Relaxed structures: Nb2WMo

In Nb2WMo, every W atom was replaced by Ti or Ru. Each began in the structure of Nb2WMo, and the atoms and the lattice relaxed within its symmetry.

Nb2WMo (P4/mmm), relaxed in PBEsol (VASP):
{"group": "P4/mmm", "cell": {"a": 3.197, "c": 6.415}, "sites": [["Mo", "1d", 0.5, 0.5, 0.5], ["Nb", "2g", 0, 0, 0.2513], ["W", "1c", 0.5, 0.5, 0]]}

Nb2WMo (P4/mmm), relaxed in LDA (GPAW):
{"group": "P4/mmm", "cell": {"a": 3.173, "c": 6.361}, "sites": [["Mo", "1d", 0.5, 0.5, 0.5], ["Nb", "2g", 0, 0, 0.251], ["W", "1c", 0.5, 0.5, 0]]}

Nb2TiMo (P4/mmm), relaxed in PBEsol (VASP):
{"group": "P4/mmm", "cell": {"a": 3.188, "c": 6.52}, "sites": [["Mo", "1d", 0.5, 0.5, 0.5], ["Nb", "2g", 0, 0, 0.2604], ["Ti", "1c", 0.5, 0.5, 0]]}

Nb2TiMo (P4/mmm), relaxed in LDA (GPAW):
{"group": "P4/mmm", "cell": {"a": 3.163, "c": 6.449}, "sites": [["Mo", "1d", 0.5, 0.5, 0.5], ["Nb", "2g", 0, 0, 0.2595], ["Ti", "1c", 0.5, 0.5, 0]]}

Nb2TiMo (P4/mmm), held on the lattice of Nb2WMo, relaxed in r2SCAN (VASP):
{"group": "P4/mmm", "cell": {"a": 3.221, "c": 6.462}, "sites": [["Mo", "1d", 0.5, 0.5, 0.5], ["Nb", "2g", 0, 0, 0.2606], ["Ti", "1c", 0.5, 0.5, 0]]}

Nb2TiMo (P4/mmm), held on the lattice of Nb2WMo, relaxed in PBEsol (VASP):
{"group": "P4/mmm", "cell": {"a": 3.196, "c": 6.416}, "sites": [["Mo", "1d", 0.5, 0.5, 0.5], ["Nb", "2g", 0, 0, 0.2587], ["Ti", "1c", 0.5, 0.5, 0]]}

Nb2TiMo (P4/mmm), held on the lattice of Nb2WMo, relaxed in LDA (GPAW):
{"group": "P4/mmm", "cell": {"a": 3.173, "c": 6.361}, "sites": [["Mo", "1d", 0.5, 0.5, 0.5], ["Nb", "2g", 0, 0, 0.2583], ["Ti", "1c", 0.5, 0.5, 0]]}
